Relaxed structures: Hf2ZrTiO8

Hydrostatic pressure was applied to Hf2ZrTiO8. The atoms and the lattice relaxed at each pressure.

Hf2ZrTiO8 (Pmm2), unstable to distortion according to a learned potential, relaxed in r2SCAN (VASP):
{"group": "Pmm2", "cell": {"a": 3.526, "b": 7.074, "c": 5.205}, "sites": [["Hf", "2g", 0, 0.2498, 0.001], ["O", "1a", 0, 0, 0.2059], ["O", "1a", 0, 0, 0.7094], ["O", "1b", 0, 0.5, 0.173], ["O", "1b", 0, 0.5, 0.6577], ["O", "2h", 0.5, 0.2523, 0.8099], ["O", "2h", 0.5, 0.2609, 0.3164], ["Ti", "1d", 0.5, 0.5, 0.4912], ["Zr", "1c", 0.5, 0, 0.5081]]}

Hf2ZrTiO8 (Pmm2), at 1.5 GPa, relaxed in r2SCAN (VASP):
{"group": "Pmm2", "cell": {"a": 3.521, "b": 7.056, "c": 5.18}, "sites": [["Hf", "2g", 0, 0.2503, 0.0007], ["O", "1a", 0, 0, 0.2063], ["O", "1a", 0, 0, 0.7102], ["O", "1b", 0, 0.5, 0.1763], ["O", "1b", 0, 0.5, 0.6605], ["O", "2h", 0.5, 0.2531, 0.8081], ["O", "2h", 0.5, 0.2608, 0.3147], ["Ti", "1d", 0.5, 0.5, 0.492], ["Zr", "1c", 0.5, 0, 0.5075]]}

Hf2ZrTiO8 (Pmm2), at 1.5 GPa, relaxed in LDA (VASP):
{"group": "Pmm2", "cell": {"a": 3.488, "b": 6.98, "c": 5.065}, "sites": [["Hf", "2g", 0, 0.2519, 0.0001], ["O", "1a", 0, 0, 0.2111], ["O", "1a", 0, 0, 0.7165], ["O", "1b", 0, 0.5, 0.1915], ["O", "1b", 0, 0.5, 0.672], ["O", "2h", 0.5, 0.2559, 0.7985], ["O", "2h", 0.5, 0.2604, 0.3062], ["Ti", "1d", 0.5, 0.5, 0.4934], ["Zr", "1c", 0.5, 0, 0.5057]]}

Hf2ZrTiO8 (Pmm2), at 3 GPa, relaxed in r2SCAN (VASP):
{"group": "Pmm2", "cell": {"a": 3.515, "b": 7.043, "c": 5.158}, "sites": [["Hf", "2g", 0, 0.2507, 0.0006], ["O", "1a", 0, 0, 0.207], ["O", "1a", 0, 0, 0.7113], ["O", "1b", 0, 0.5, 0.1792], ["O", "1b", 0, 0.5, 0.6628], ["O", "2h", 0.5, 0.2539, 0.8064], ["O", "2h", 0.5, 0.2607, 0.3131], ["Ti", "1d", 0.5, 0.5, 0.4923], ["Zr", "1c", 0.5, 0, 0.5071]]}

Hf2ZrTiO8 (Pmm2), at 3 GPa, relaxed in LDA (VASP):
{"group": "Pmm2", "cell": {"a": 3.484, "b": 6.964, "c": 5.045}, "sites": [["Hf", "2g", 0, 0.2523, 0.9999], ["O", "1a", 0, 0, 0.2117], ["O", "1a", 0, 0, 0.7173], ["O", "1b", 0, 0.5, 0.1942], ["O", "1b", 0, 0.5, 0.6744], ["O", "2h", 0.5, 0.2564, 0.797], ["O", "2h", 0.5, 0.2604, 0.3047], ["Ti", "1d", 0.5, 0.5, 0.4939], ["Zr", "1c", 0.5, 0, 0.5053]]}

Hf2ZrTiO8 (Pmm2), at 4.5 GPa, relaxed in r2SCAN (VASP):
{"group": "Pmm2", "cell": {"a": 3.509, "b": 7.028, "c": 5.138}, "sites": [["Hf", "2g", 0, 0.251, 0.0005], ["O", "1a", 0, 0, 0.2077], ["O", "1a", 0, 0, 0.7124], ["O", "1b", 0, 0.5, 0.1818], ["O", "1b", 0, 0.5, 0.665], ["O", "2h", 0.5, 0.2546, 0.8048], ["O", "2h", 0.5, 0.2606, 0.3116], ["Ti", "1d", 0.5, 0.5, 0.4927], ["Zr", "1c", 0.5, 0, 0.5067]]}

Hf2ZrTiO8 (Pmm2), at 4.5 GPa, relaxed in LDA (VASP):
{"group": "Pmm2", "cell": {"a": 3.478, "b": 6.952, "c": 5.03}, "sites": [["Hf", "2g", 0, 0.2525, 0.9999], ["O", "1a", 0, 0, 0.2124], ["O", "1a", 0, 0, 0.7183], ["O", "1b", 0, 0.5, 0.1963], ["O", "1b", 0, 0.5, 0.676], ["O", "2h", 0.5, 0.2569, 0.7956], ["O", "2h", 0.5, 0.2603, 0.3033], ["Ti", "1d", 0.5, 0.5, 0.4941], ["Zr", "1c", 0.5, 0, 0.5051]]}
